Relaxed structures: TiAlO3

In TiAlO3, a fraction x of the Al atoms was replaced by Ga. Every composition used one cell of 10 atoms with 2 of these sites, and the atoms and the lattice relaxed.

TiGaO3 (R3c), spin-polarized, relaxed in PBEsol (Quantum ESPRESSO):
{"group": "R3c", "cell": {"a": 5.086, "c": 13.598}, "sites": [["Ga", "6a", 0, 0, 0.1428], ["O", "18b", 0.0032, 0.3074, 0.7519], ["Ti", "6a", 0, 0, 0.3515]]}
